Relaxed structures: Ge3Sc2Se3Te3

Biaxial strain was applied to Ge3Sc2Se3Te3 in the (0001) plane. Positive strain is tensile. Indices refer to the conventional cell of the ordered crystal (R3m). The atoms and the rest of the lattice relaxed, so that the only stress is the imposed one.

Ge3Sc2Se3Te3 (R3m), +1.2% biaxial strain in the (0001) plane, relaxed in r2SCAN+rVV10 (VASP):
{"group": "R3m", "cell": {"a": 3.982, "c": 64.889}, "sites": [["Ge", "3a", 0, 0, 0.2645], ["Ge", "3a", 0, 0, 0.3617], ["Ge", "3a", 0, 0, 0.5367], ["Sc", "3a", 0, 0, 0.0901], ["Sc", "3a", 0, 0, 0.8092], ["Se", "3a", 0, 0, 0.1632], ["Se", "3a", 0, 0, 0.4498], ["Se", "3a", 0, 0, 0.7363], ["Te", "3a", 0, 0, 0.0051], ["Te", "3a", 0, 0, 0.6207], ["Te", "3a", 0, 0, 0.8935]]}

Ge3Sc2Se3Te3 (R3m), +1.2% biaxial strain in the (0001) plane, relaxed in rev-vdW-DF2 (VASP):
{"group": "R3m", "cell": {"a": 3.993, "c": 63.472}, "sites": [["Ge", "3a", 0, 0, 0.265], ["Ge", "3a", 0, 0, 0.3622], ["Ge", "3a", 0, 0, 0.5358], ["Sc", "3a", 0, 0, 0.0898], ["Sc", "3a", 0, 0, 0.809], ["Se", "3a", 0, 0, 0.1639], ["Se", "3a", 0, 0, 0.4495], ["Se", "3a", 0, 0, 0.7352], ["Te", "3a", 0, 0, 0.0047], ["Te", "3a", 0, 0, 0.6222], ["Te", "3a", 0, 0, 0.8937]]}

Ge3Sc2Se3Te3 (R3m), +2.4% biaxial strain in the (0001) plane, relaxed in r2SCAN+rVV10 (VASP):
{"group": "R3m", "cell": {"a": 4.029, "c": 64.015}, "sites": [["Ge", "3a", 0, 0, 0.4631], ["Ge", "3a", 0, 0, 0.6385], ["Ge", "3a", 0, 0, 0.7354], ["Sc", "3a", 0, 0, 0.1906], ["Sc", "3a", 0, 0, 0.9101], ["Se", "3a", 0, 0, 0.2638], ["Se", "3a", 0, 0, 0.5503], ["Se", "3a", 0, 0, 0.8368], ["Te", "3a", 0, 0, 0.1063], ["Te", "3a", 0, 0, 0.3791], ["Te", "3a", 0, 0, 0.9951]]}

Ge3Sc2Se3Te3 (R3m), +2.4% biaxial strain in the (0001) plane, relaxed in rev-vdW-DF2 (VASP):
{"group": "R3m", "cell": {"a": 4.041, "c": 62.686}, "sites": [["Ge", "3a", 0, 0, 0.2651], ["Ge", "3a", 0, 0, 0.362], ["Ge", "3a", 0, 0, 0.5359], ["Sc", "3a", 0, 0, 0.0897], ["Sc", "3a", 0, 0, 0.8091], ["Se", "3a", 0, 0, 0.1639], ["Se", "3a", 0, 0, 0.4495], ["Se", "3a", 0, 0, 0.7351], ["Te", "3a", 0, 0, 0.0045], ["Te", "3a", 0, 0, 0.6223], ["Te", "3a", 0, 0, 0.8939]]}

Ge3Sc2Se3Te3 (R3m), +3.6% biaxial strain in the (0001) plane, relaxed in r2SCAN+rVV10 (VASP):
{"group": "R3m", "cell": {"a": 4.077, "c": 63.187}, "sites": [["Ge", "3a", 0, 0, 0.2646], ["Ge", "3a", 0, 0, 0.3614], ["Ge", "3a", 0, 0, 0.537], ["Sc", "3a", 0, 0, 0.0897], ["Sc", "3a", 0, 0, 0.8096], ["Se", "3a", 0, 0, 0.1633], ["Se", "3a", 0, 0, 0.4498], ["Se", "3a", 0, 0, 0.7362], ["Te", "3a", 0, 0, 0.0048], ["Te", "3a", 0, 0, 0.6208], ["Te", "3a", 0, 0, 0.8938]]}

Ge3Sc2Se3Te3 (R3m), +3.6% biaxial strain in the (0001) plane, relaxed in rev-vdW-DF2 (VASP):
{"group": "R3m", "cell": {"a": 4.088, "c": 61.889}, "sites": [["Ge", "3a", 0, 0, 0.464], ["Ge", "3a", 0, 0, 0.6382], ["Ge", "3a", 0, 0, 0.7349], ["Sc", "3a", 0, 0, 0.1907], ["Sc", "3a", 0, 0, 0.9104], ["Se", "3a", 0, 0, 0.2648], ["Se", "3a", 0, 0, 0.5504], ["Se", "3a", 0, 0, 0.836], ["Te", "3a", 0, 0, 0.1061], ["Te", "3a", 0, 0, 0.3777], ["Te", "3a", 0, 0, 0.9957]]}

Ge3Sc2Se3Te3 (R3m), +3.6% biaxial strain in the (0001) plane, other dimensions held, relaxed in r2SCAN+rVV10 (VASP):
{"group": "R3m", "cell": {"a": 4.077, "c": 65.756}, "sites": [["Ge", "3a", 0, 0, 0.264], ["Ge", "3a", 0, 0, 0.3618], ["Ge", "3a", 0, 0, 0.5369], ["Sc", "3a", 0, 0, 0.0906], ["Sc", "3a", 0, 0, 0.8092], ["Se", "3a", 0, 0, 0.1621], ["Se", "3a", 0, 0, 0.4501], ["Se", "3a", 0, 0, 0.738], ["Te", "3a", 0, 0, 0.0059], ["Te", "3a", 0, 0, 0.6195], ["Te", "3a", 0, 0, 0.893]]}

Ge3Sc2Se3Te3 (R3m), +3.6% biaxial strain in the (0001) plane, other dimensions held, relaxed in rev-vdW-DF2 (VASP):
{"group": "R3m", "cell": {"a": 4.088, "c": 64.258}, "sites": [["Ge", "3a", 0, 0, 0.464], ["Ge", "3a", 0, 0, 0.6379], ["Ge", "3a", 0, 0, 0.7354], ["Sc", "3a", 0, 0, 0.191], ["Sc", "3a", 0, 0, 0.9097], ["Se", "3a", 0, 0, 0.2632], ["Se", "3a", 0, 0, 0.5502], ["Se", "3a", 0, 0, 0.8372], ["Te", "3a", 0, 0, 0.1069], ["Te", "3a", 0, 0, 0.3789], ["Te", "3a", 0, 0, 0.9947]]}
